LaMn9Si4 (I4/mcm)

The starting structure is that of SrCu9Si4 (I4/mcm), with Cu replaced by Mn, and Sr replaced by La.

Method
VASP relaxed the atoms and the lattice in PBE, with PBE PAW potentials (Si, Mn_pv, La), a 520 eV cutoff, Gaussian smearing of 0.1 eV and 5×5×5 k-points along the computed cell's own vectors. The spins are collinear and spin–orbit coupling is left out, so no moment has an orbital part. An atom's moment is the part within a sphere round it, so the atoms' moments needn't add up to the cell's. In a test, such moments on V to Ni lay typically 0.2 to 0.4 μB from measured ordered moments. In a test, a search of spin orders like the one below ended with antiparallel spins for three in four known antiferromagnets, and with parallel ones for seven in eight ferromagnets.

Computing times, on virtual CPUs of a shared Intel Xeon server
Method | k-points | Work | Runs | Total CPU time
PBE (VASP) | 5×5×5 | 1 cell of 28 atoms, relaxed | 5 | 66 h
A total includes any relaxation, mostly from another method's geometry, and further runs for band edges, spin states, other properties or references, whose cells and meshes can differ.

The PBE formation energy is against the pure elements, each relaxed by the same method, and has no fitted corrections. In a test on known compounds, such values lay typically 0.05 eV per atom from measured enthalpies, and over 0.18 in one case of ten. It doesn't show whether the crystal is stable against other compounds.

Structure
The crystal is tetragonal, I4/mcm (No. 140), with a = 7.889 Å, c = 11.693 Å. These and the sites are of the conventional cell, and the computed one has 28 atoms.

Element | Site | Position | Spin moment in PBE (μB)
Si | 16l | 0.3236, 0.1764, 0.1209 | −0.04
Mn | 16k | 0.0574, 0.1912, 0 | −0.15
Mn | 16l | 0.1180, 0.3820, 0.1758 | 1.56
Mn | 4d | 0, 1/2, 0 | 1.17
La | 4a | 0, 0, 1/4 | −0.06

Results
Net spin moment of the 28-atom cell: PBE gives 13.18 μB
Formation energy: PBE gives −0.374 eV/atom
Volume: PBE gives 13.00 Å³ per atom

In PBE the state given has antiparallel spins that don't cancel, and no gap or one of under 0.1 eV. Its spins started with sizes of 4 μB on Mn. The crystal was first relaxed from a start with parallel spins, and two other patterns of signs were then tried at that geometry. The first state is the one given. The nearest other had antiparallel spins that don't cancel, with a net moment of 10.28 μB for this cell, and lay 3 meV per atom of Mn above it. So small a difference leaves the true order open. The relaxation kept the symmetry of the atoms and their starting spins. Any distortions of under 0.02 Å were then averaged out.